Computed properties of PbSnSe3 (R3m)

This crystal was derived from PbSnTe3 (R3m; itself made from Bi2Te3 by substitution) by replacing Te by Se.

The geometry is from rev-vdW-DF2 (VASP, 450 eV cutoff) under symmetry constraints. Values from r2SCAN+rVV10 (VASP) follow a separate relaxation.

Computing times, on virtual CPUs of a shared server
Method | k-points | One run
rev-vdW-DF2 (VASP) | 10×10×10 | 2.1 min on 2 CPUs
r2SCAN+rVV10 (VASP) | 10×10×10 | 4 min on 2 CPUs
One run is the wall time to compute the 5-atom cell from scratch, at fixed geometry with those k-points, plus any analysis of its bands, orbitals and charges, which differs between methods.

The density of states is a broadened average over interpolated bands, and can be 20% or more from the value at the Fermi level itself.

The crystal is trigonal (R3m). Its primitive cell in extended XYZ format, in Å:
5
Lattice="2.0191 3.4972 0 -2.0191 3.4972 0 0 -2.3315 9.6473" pbc="T T T"
Sn 0 2.331 1.964
Se 0 0 5.957
Se 0 0 0.329
Se 0 4.663 3.482
Pb 0 2.331 7.563

Formation energy (eV/atom): rev-vdW-DF2 gives −0.367, r2SCAN+rVV10 gives −0.460
Volume per atom (Å³): rev-vdW-DF2 gives 27.25, r2SCAN+rVV10 gives 27.45
Density of states at E_F (states/eV per atom): rev-vdW-DF2 gives 0.29, r2SCAN+rVV10 gives 0.20

It has no band gap in rev-vdW-DF2, and the states at the Fermi level are mainly Se p.

At 0 K, local-orbital LDA in the program CP2K finds no imaginary vibration at the zone centre.